Relaxed structures: RbBrCl2

In RbBrCl2, one Br atom in 12 was replaced by Te or I. All runs used one cell of 48 atoms, in which the atoms and the lattice relaxed.

RbBrCl2 (R-3m), relaxed in r2SCAN+rVV10:
{"group": "R-3m", "cell": {"a": 5.93, "c": 11.514}, "sites": [["Br", "3b", 0, 0, 0.5], ["Cl", "6c", 0, 0, 0.2913], ["Rb", "3a", 0, 0, 0]]}

Te substituting for Br in RbBrCl2 (R-3m), 1 in 12, spin-polarized, relaxed in r2SCAN:
{"group": "P-3m1", "cell": {"a": 12.104, "c": 11.707}, "sites": [["Br", "2d", "1/3", "2/3", 0.8331], ["Br", "3f", 0, 0.5, 0.5], ["Br", "6i", 0.1674, 0.3348, 0.1664], ["Cl", "2c", 0, 0, 0.2809], ["Cl", "2d", "1/3", "2/3", 0.0384], ["Cl", "2d", "1/3", "2/3", 0.627], ["Cl", "6i", 0.0004, 0.5002, 0.2943], ["Cl", "6i", 0.1661, 0.3322, 0.372], ["Cl", "6i", 0.1675, 0.335, 0.9605], ["Rb", "1a", 0, 0, 0], ["Rb", "2d", "1/3", "2/3", 0.3329], ["Rb", "3e", 0, 0.5, 0], ["Rb", "6i", 0.1682, 0.3364, 0.6698], ["Te", "1b", 0, 0, 0.5]]}

Te substituting for Br in RbBrCl2 (R-3m), 1 in 12, spin-polarized, relaxed in PBEsol:
{"group": "P-3m1", "cell": {"a": 11.92, "c": 11.659}, "sites": [["Br", "2d", "1/3", "2/3", 0.1658], ["Br", "3f", 0, 0.5, 0.5], ["Br", "6i", 0.167, 0.3341, 0.8328], ["Cl", "2c", 0, 0, 0.281], ["Cl", "2d", "1/3", "2/3", 0.3712], ["Cl", "2d", "1/3", "2/3", 0.9611], ["Cl", "6i", 0.0012, 0.5006, 0.7051], ["Cl", "6i", 0.1648, 0.3296, 0.6278], ["Cl", "6i", 0.1677, 0.3354, 0.0381], ["Rb", "1a", 0, 0, 0], ["Rb", "2d", "1/3", "2/3", 0.6654], ["Rb", "3e", 0, 0.5, 0], ["Rb", "6i", 0.1677, 0.3353, 0.3292], ["Te", "1b", 0, 0, 0.5]]}

Te substituting for Br in RbBrCl2 (R-3m), 1 in 12, spin-polarized, relaxed in r2SCAN+rVV10:
{"group": "P-3m1", "cell": {"a": 11.869, "c": 11.572}, "sites": [["Br", "2d", "1/3", "2/3", 0.8331], ["Br", "3f", 0, 0.5, 0.5], ["Br", "6i", 0.1675, 0.335, 0.1664], ["Cl", "2c", 0, 0, 0.2789], ["Cl", "2d", "1/3", "2/3", 0.0404], ["Cl", "2d", "1/3", "2/3", 0.6249], ["Cl", "6i", 0.0002, 0.5001, 0.2922], ["Cl", "6i", 0.1663, 0.3326, 0.3742], ["Cl", "6i", 0.1673, 0.3346, 0.9586], ["Rb", "1a", 0, 0, 0], ["Rb", "2d", "1/3", "2/3", 0.3327], ["Rb", "3e", 0, 0.5, 0], ["Rb", "6i", 0.1681, 0.3362, 0.6696], ["Te", "1b", 0, 0, 0.5]]}

I substituting for Br in RbBrCl2 (R-3m), 1 in 12, relaxed in r2SCAN:
{"group": "P-3m1", "cell": {"a": 12.108, "c": 11.718}, "sites": [["Br", "2d", "1/3", "2/3", 0.8314], ["Br", "3f", 0, 0.5, 0.5], ["Br", "6i", 0.1679, 0.3358, 0.1646], ["Cl", "2c", 0, 0, 0.2826], ["Cl", "2d", "1/3", "2/3", 0.0365], ["Cl", "2d", "1/3", "2/3", 0.6255], ["Cl", "6i", 0.0007, 0.5003, 0.7056], ["Cl", "6i", 0.1671, 0.3342, 0.959], ["Cl", "6i", 0.1676, 0.3352, 0.3699], ["I", "1b", 0, 0, 0.5], ["Rb", "1a", 0, 0, 0], ["Rb", "2d", "1/3", "2/3", 0.3314], ["Rb", "3e", 0, 0.5, 0], ["Rb", "6i", 0.1681, 0.3363, 0.6678]]}

I substituting for Br in RbBrCl2 (R-3m), 1 in 12, relaxed in PBEsol:
{"group": "P-3m1", "cell": {"a": 11.931, "c": 11.679}, "sites": [["Br", "2d", "1/3", "2/3", 0.8317], ["Br", "3f", 0, 0.5, 0.5], ["Br", "6i", 0.1678, 0.3356, 0.1648], ["Cl", "2c", 0, 0, 0.2832], ["Cl", "2d", "1/3", "2/3", 0.036], ["Cl", "2d", "1/3", "2/3", 0.6266], ["Cl", "6i", 0.0004, 0.5002, 0.7048], ["Cl", "6i", 0.167, 0.334, 0.3693], ["Cl", "6i", 0.1672, 0.3344, 0.96], ["I", "1b", 0, 0, 0.5], ["Rb", "1a", 0, 0, 0], ["Rb", "2d", "1/3", "2/3", 0.3319], ["Rb", "3e", 0, 0.5, 0], ["Rb", "6i", 0.1681, 0.3361, 0.6684]]}

I substituting for Br in RbBrCl2 (R-3m), 1 in 12, relaxed in r2SCAN+rVV10:
{"group": "P-3m1", "cell": {"a": 11.878, "c": 11.573}, "sites": [["Br", "2d", "1/3", "2/3", 0.1687], ["Br", "3f", 0, 0.5, 0.5], ["Br", "6i", 0.1679, 0.3358, 0.8355], ["Cl", "2c", 0, 0, 0.2804], ["Cl", "2d", "1/3", "2/3", 0.3769], ["Cl", "2d", "1/3", "2/3", 0.9614], ["Cl", "6i", 0.0005, 0.5002, 0.2922], ["Cl", "6i", 0.167, 0.3341, 0.0432], ["Cl", "6i", 0.1676, 0.3352, 0.6279], ["I", "1b", 0, 0, 0.5], ["Rb", "1a", 0, 0, 0], ["Rb", "2d", "1/3", "2/3", 0.6687], ["Rb", "3e", 0, 0.5, 0], ["Rb", "6i", 0.168, 0.3359, 0.3329]]}
